SrPdSb3 (I4mm)

This crystal was built from SrPdSn3 (I4mm) by replacing Sn by Sb.

Method
We optimised the atoms and lattice with plane-wave r2SCAN in our DFT code, keeping the symmetry. For comparison we relaxed it with the hybrid HSE06 (our DFT code), PBEsol (our DFT code) and the machine-learned potential PET-OMat-S.

Computing times, on virtual CPUs of a shared AMD EPYC server
Method | k-points | One run
r2SCAN (our DFT code) | 8×8×8 | 74 s on 1 CPU
PBEsol (our DFT code) | 8×8×8 | 41 s on 1 CPU
r2SCAN+rVV10+SOC (our DFT code) | 8×8×8 | 95 s on 4 CPUs
OFR2 (VASP) | 8×8×8 | not given
HSE06 (our DFT code) | 7×7×7 | 52 s on 6 CPUs
PET-OMat-S | n/a | under 1 s on 1 CPU
PBEsol+DMFT (w2dynamics) | 8×8×8 | not given
One run is the wall time to compute the 5-atom cell from scratch, at fixed geometry with those k-points, plus any analysis of its bands, orbitals and charges, which differs between methods. DMFT's k-points and times are for primitive cells, which can have fewer atoms, and one run covers its bands and all the iterations of its loop.

The cell's proportions changed by 24% as it relaxed. HSE06 tends to make a metal's bands too wide and its moments too large, so a GGA is often nearer to measurement. The density of states is a broadened average over interpolated bands, and can be 20% or more from the value at the Fermi level itself.

Structure
The crystal is tetragonal (I4mm). Its primitive cell in JSON:
{"lattice_angstrom": [[0.0, -5.279, 0.0], [-5.279, 0.0, 0.0], [2.6395, -2.6395, -4.9147]], "species": ["Sr", "Pd", "Sb", "Sb", "Sb"], "fractional": [[0.0003, 0.9997, 0.9993], [0.3372, 0.6628, 0.3256], [0.6134, 0.3866, 0.7732], [0.754, 0.746, 0.4919], [0.254, 0.246, 0.4919]]}

Properties
Formation energy (eV/atom): r2SCAN gives −0.555, HSE06 gives −0.594, PBEsol gives −0.525, PET-OMat-S gives −0.518
Volume per atom (Å³): r2SCAN gives 27.39, HSE06 gives 27.16, PBEsol gives 26.57, PET-OMat-S gives 27.77
Bulk modulus (GPa): r2SCAN gives 62, PBEsol gives 66, PET-OMat-S gives 59
Density of states at E_F (states/eV per atom): r2SCAN gives 0.39, HSE06 gives 0.33, PBEsol gives 0.41
Shear modulus (GPa): r2SCAN gives 13, PBEsol gives 13, PET-OMat-S gives 13
Debye temperature from elasticity (K): r2SCAN gives 154, PBEsol gives 153, PET-OMat-S gives 157

It has no band gap in r2SCAN. It has none in HSE06 either. Dynamical mean-field theory (PBEsol+DMFT in w2dynamics; U = 5.1 eV and J = 0.7 eV on Pd d; a static U of 2 eV on Sb p) describes the paramagnet at 600 K. Such results depend on U and J, and some true Mott insulators stay metals. The paramagnet is a Fermi liquid. It has a mass enhancement of 1.0 and no large unscreened d moment.

Stability
At 0 K, PBEsol finds no imaginary vibration at the zone centre, though PET-OMat-S finds a vibration that is very soft or unstable.